Computed properties of MgZnHg4Se4Te2 (Cm)

MgZnHg4Se4Te2 was modelled from MgZn5Se4Te2 (P31m; itself made from ZnSe by substitution) by replacing 80% of the Zn by Hg in an ordered pattern.

Our DFT code relaxed the cell in r2SCAN, with our DFT code's soft PAW datasets, plane waves to 500 eV, Gaussian smearing of 0.02 eV. That geometry also served for the hybrid HSE06 (VASP). A copy was also relaxed with PBEsol (our DFT code).

Computing times, on virtual CPUs of a shared Intel Xeon server
Method | k-points | One run
r2SCAN (our DFT code) | 4×4×4 | 2.1 min on 2 CPUs
r2SCAN (VASP) | 4×4×4 | not given
PBEsol (our DFT code) | 4×4×4 | 3.2 min on 1 CPU
sX-LDA (VASP) | 2×2×2 | not given
HSE06 (VASP) | 2×2×2 | not given
One run is the wall time to compute the 12-atom cell from scratch, at fixed geometry with those k-points, plus any analysis of its bands, orbitals and charges, which differs between methods.

Spin-orbit coupling is left out of the properties listed below, though the crystal holds Hg and Te.

Monoclinic, Cm (No. 8), with a = 7.563 Å, b = 13.146 Å, c = 7.156 Å, β = 90.2°
Mg 2a (0.006, 0, 0.503)
Hg 4b (0.344, 0.3407, 0.006), 4b (0.497, 0.1646, 0.487)
Zn 2a (0.313, 0, 0.012)
Se 4b (0.340, 0.3400, 0.382), 2a (0.319, 0, 0.355), 2a (0.021, 0, 0.867)
Te 4b (0.491, 0.1569, 0.881)

Mg has 4 Se at 2.60 to 2.61 Å; Zn has 2 Se at 2.44 to 2.45 and 2 Te at 2.64 Å.

Property | Method and value
Band gap (eV) | r2SCAN gives 0.27, HSE06 gives 0.71, PBEsol gives 0.00
Formation energy (eV/atom) | r2SCAN gives −0.499, PBEsol gives −0.396
Volume per atom (Å³) | r2SCAN gives 29.65, PBEsol gives 29.02
Bulk modulus (GPa) | PBEsol gives 48
Shear modulus (GPa) | PBEsol gives 15
Debye temperature from elasticity (K) | PBEsol gives 160

The r2SCAN gap is so narrow that the bands may be crossed or inverted.

At 0 K, r2SCAN finds no imaginary vibration at the zone centre.